CsAlBiH (P3m1)

This crystal was derived from CsGaBiH (P3m1) by replacing Ga by Al.

Method
Our DFT code relaxed the cell in HSE06, with our DFT code's soft PAW datasets, plane waves to 420 eV, Gaussian smearing of 0.02 eV. That geometry also served for RPA@r2SCAN (VASP). A copy was also relaxed with r2SCAN (our DFT code).

Computing times, on virtual CPUs of a shared AMD EPYC server
Method | k-points | One run
HSE06 (our DFT code) | 7×7×4 | 41 s on 2 CPUs
HSE06 (VASP) | 4×4×3 | not given
r2SCAN (our DFT code) | 7×7×4 | 25 s on 1 CPU
TPSS (VASP) | 7×7×4 | not given
HISS (our DFT code) | 4×4×3 | 34 s on 1 CPU
RPA@r2SCAN (VASP) | n/a | not given
One run is the wall time to compute the 4-atom cell from scratch, at fixed geometry with those k-points, plus any analysis of its bands, orbitals and charges, which differs between methods. Semilocal runs correct the energies, forces and stresses of HSE06 (VASP) and HISS (our DFT code) for a coarse k-mesh, and a single run's time leaves them out. The RPA's time for a cell covers about twenty starts of its program, on the primitive cell and several k-meshes, which count as one run.

Spin-orbit coupling is left out of the properties listed below, though the crystal holds Bi. The RPA's numerical error is about 5 meV per atom in a crystal with a clear gap and 15 in one without, or at times three times that, so it doesn't resolve smaller differences.

Properties
Method | Band gap (eV) | Formation energy (eV/atom) | Volume per atom (Å³) | Harmonic-mean electron mass (m_e)
HSE06 | 1.13 | −0.338 | 30.42 | n/a
r2SCAN | 0.94 | −0.380 | 30.45 | 0.076
RPA@r2SCAN | n/a | −0.393 | n/a | n/a

In HSE06 the gap is direct. The hybrid HISS in our DFT code disagrees on the band gap, giving 1.50 eV. AM05 in the program ABINIT disagrees on the band gap, giving 0.57 eV. AFQMC in our DFT code has no result, as its inner shells' bands lie among the outer ones, which alone are walked.

Stability
At 0 K, PBEsol in the program GPAW finds no imaginary vibration at the zone centre.

Structure
data_CsAlBiH
_symmetry_space_group_name_H-M 'P3m1'
_symmetry_Int_Tables_number 156
_cell_length_a 4.564
_cell_length_b 4.564
_cell_length_c 6.744
_cell_angle_alpha 90
_cell_angle_beta 90
_cell_angle_gamma 120
loop_
_atom_site_label
_atom_site_fract_x
_atom_site_fract_y
_atom_site_fract_z
H1 0.3333 0.6667 0.1626
Al1 0.3333 0.6667 0.4071
Cs1 0 0 0.9907
Bi1 0.6667 0.3333 0.543